Ga2AlAs2Bi (P3m1)

This crystal was built from Ga2AlAs2Sb (P3m1; itself made from GaAs by substitution) by replacing Sb by Bi.

Structure relaxed by r2SCAN in the program VASP. Relaxed separately: PBEsol (VASP) and the machine-learned potential PET-OMAD-S.

Computing times, on virtual CPUs of a shared Intel Xeon server
Method | k-points | One run
r2SCAN (VASP) | 7×7×1 | not given
r2SCAN (GPAW) | 7×7×1 | 3.1 min on 4 CPUs
PBEsol (VASP) | 7×7×1 | not given
MS2 (GPAW) | 7×7×1 | 5.6 min on 2 CPUs
PET-OMAD-S | n/a | under 1 s on 1 CPU
One run is the wall time to compute the 12-atom cell from scratch, at fixed geometry with those k-points, plus any analysis of its bands, orbitals and charges, which differs between methods.

The crystal is trigonal (P3m1). Its primitive cell in fractional coordinates:
a, b, c = 4.156, 4.156, 20.639 Å; α, β, γ = 90°, 90°, 120°
Al 0 0 0.186
Al 0 0 0.5001
Ga 0.6667 0.3333 0.3435
Ga 0.6667 0.3333 0.6575
Ga 0.6667 0.3333 0.0009
Ga 0 0 0.8141
As 0 0 0.3054
As 0.6667 0.3333 0.4633
As 0 0 0.6199
As 0.6667 0.3333 0.778
Bi 0.6667 0.3333 0.1318
Bi 0 0 0.9475

Property | Method and value
Formation energy (eV/atom) | r2SCAN gives −0.264, PBEsol gives −0.137, PET-OMAD-S gives −0.150
Volume per atom (Å³) | r2SCAN gives 25.72, PBEsol gives 25.61, PET-OMAD-S gives 25.54
Bulk modulus (GPa) | r2SCAN gives 60, PBEsol gives 57, PET-OMAD-S gives 53
Shear modulus (GPa) | r2SCAN gives 35, PBEsol gives 27, PET-OMAD-S gives 26
Debye temperature from elasticity (K) | r2SCAN gives 280, PBEsol gives 245, PET-OMAD-S gives 241
Highest TO phonon at Γ (cm⁻¹) | PBEsol gives 348, PET-OMAD-S gives 346

It has no band gap in r2SCAN. GAM in the program VASP disagrees on the formation energy, giving 0.054 eV/atom. The hybrid M06-SX in the program VASP has no result, as it failed a test of convergence. The hybrid HSE06 in the program VASP has no result, as it failed a test of convergence.

At 0 K, PBEsol finds no imaginary vibration at the zone centre.